Relaxed structures: Pt3In4

One point defect at a time was put into Pt3In4: In-on-Pt antisite (next to 6 In and 2 Pt); Pt interstitial. The perfect cell has 28 atoms. Its lattice was held, and the atoms relaxed.

Pt3In4 (R-3m), relaxed in r2SCAN:
{"group": "R-3m", "cell": {"a": 4.214, "c": 28.79}, "sites": [["In", "6c", 0, 0, 0.1969], ["In", "6c", 0, 0, 0.3804], ["Pt", "3a", 0, 0, 0], ["Pt", "6c", 0, 0, 0.0961]]}

Pt3In4 (R-3m), relaxed in PBEsol:
{"group": "R-3m", "cell": {"a": 4.192, "c": 28.619}, "sites": [["In", "6c", 0, 0, 0.1968], ["In", "6c", 0, 0, 0.3804], ["Pt", "3a", 0, 0, 0], ["Pt", "6c", 0, 0, 0.0959]]}

A neutral In-on-Pt antisite (next to 6 In and 2 Pt) in Pt3In4 (R-3m), 28-atom cell, relaxed in r2SCAN:
{"group": "R-3m", "cell": {"a": 8.428, "c": 28.79}, "sites": [["In", "3a", 0, 0, 0], ["In", "6c", 0, 0, 0.1966], ["In", "6c", 0, 0, 0.3807], ["In", "18h", 0.0034, 0.5017, 0.8031], ["In", "18h", 0.0227, 0.5113, 0.3835], ["Pt", "6c", 0, 0, 0.0932], ["Pt", "9e", 0, 0.5, 0], ["Pt", "18h", 0.0037, 0.5019, 0.0975]]}

A neutral In-on-Pt antisite (next to 6 In and 2 Pt) in Pt3In4 (R-3m), 28-atom cell, relaxed in PBEsol:
{"group": "R-3m", "cell": {"a": 8.385, "c": 28.619}, "sites": [["In", "3a", 0, 0, 0], ["In", "6c", 0, 0, 0.1968], ["In", "6c", 0, 0, 0.3804], ["In", "18h", 0.0038, 0.5019, 0.8033], ["In", "18h", 0.0219, 0.511, 0.3835], ["Pt", "6c", 0, 0, 0.0932], ["Pt", "9e", 0, 0.5, 0], ["Pt", "18h", 0.0046, 0.5023, 0.0972]]}

A neutral Pt interstitial in Pt3In4 (R-3m), 28-atom cell, relaxed in r2SCAN:
{"group": "R3m", "cell": {"a": 8.428, "c": 28.79}, "sites": [["In", "3a", 0, 0, 0.1902], ["In", "3a", 0, 0, 0.3814], ["In", "3a", 0, 0, 0.6166], ["In", "3a", 0, 0, 0.8001], ["In", "9b", 0.0055, 0.5028, 0.1933], ["In", "9b", 0.0082, 0.5041, 0.3778], ["In", "9b", 0.0291, 0.5146, 0.6163], ["In", "9b", 0.1678, 0.3356, 0.1327], ["Pt", "3a", 0, 0, 0.0013], ["Pt", "3a", 0, 0, 0.0939], ["Pt", "3a", 0, 0, 0.2855], ["Pt", "3a", 0, 0, 0.8972], ["Pt", "9b", 0.001, 0.5005, 0.9], ["Pt", "9b", 0.1669, 0.3339, 0.4266], ["Pt", "9b", 0.1689, 0.3379, 0.3302]]}

A neutral Pt interstitial in Pt3In4 (R-3m), 28-atom cell, relaxed in PBEsol:
{"group": "R3m", "cell": {"a": 8.385, "c": 28.619}, "sites": [["In", "3a", 0, 0, 0.1899], ["In", "3a", 0, 0, 0.3816], ["In", "3a", 0, 0, 0.6165], ["In", "3a", 0, 0, 0.8002], ["In", "9b", 0.0059, 0.5029, 0.1932], ["In", "9b", 0.0076, 0.5038, 0.3778], ["In", "9b", 0.0293, 0.5147, 0.6163], ["In", "9b", 0.1679, 0.3357, 0.1328], ["Pt", "3a", 0, 0, 0.0011], ["Pt", "3a", 0, 0, 0.0936], ["Pt", "3a", 0, 0, 0.2855], ["Pt", "3a", 0, 0, 0.8972], ["Pt", "9b", 0.0017, 0.5009, 0.9004], ["Pt", "9b", 0.167, 0.3341, 0.4264], ["Pt", "9b", 0.1685, 0.3371, 0.3302]]}
